Relaxed structures: MgHg4Te5

The amount of Sb in MgHg4Te5 was varied, by putting it in place of one Te atom (site 2 of 3) in cells of 20 and 10 atoms. In each cell the atoms and the lattice relaxed.

Sb substituting for Te (site 2 of 3) in MgHg4Te5 (I-4m2), 10% Sb, relaxed in PBEsol (VASP):
20
Lattice="6.4407 0 0.0231 -0.0231 0 -6.492 0.0115 16.358 3.246" pbc="T T T"
Te 4.813 1.586 -4.852
Te 1.593 4.882 -4.863
Te 4.813 8.175 -4.852
Mg -0.008 0.014 -3.243
Hg 3.267 3.292 -3.186
Hg 6.384 6.492 -3.189
Hg 3.203 9.823 -3.231
Hg 6.427 13.121 -3.222
Te 1.604 1.598 -1.617
Sb 4.825 4.892 -1.606
Te 1.604 8.162 -1.617
Te 4.825 11.462 -1.606
Te 1.604 14.76 -1.617
Mg 3.217 0.014 0.009
Hg 6.383 3.292 -0.025
Hg 3.266 6.492 -0.022
Hg 0.006 9.823 -0.004
Hg 3.223 13.121 0.011
Te 1.616 11.46 1.629
Te 4.836 14.76 1.64

Sb substituting for Te (site 2 of 3) in MgHg4Te5 (I-4m2), 20% Sb, relaxed in PBEsol (VASP):
10
Lattice="-3.2063 0 -3.2063 3.2042 0 -3.2042 -3.2052 -16.5293 -0.001" pbc="T T T"
Sb -1.604 -11.572 -4.808
Te -1.604 -4.948 -4.808
Mg -3.206 -16.523 -3.206
Hg -0.001 -13.184 -3.205
Hg -3.206 -9.991 -3.206
Hg -0.001 -6.61 -3.205
Hg -3.206 -3.278 -3.206
Te -1.603 -14.911 -1.603
Te -1.603 -8.279 -1.603
Te -1.603 -1.614 -1.603
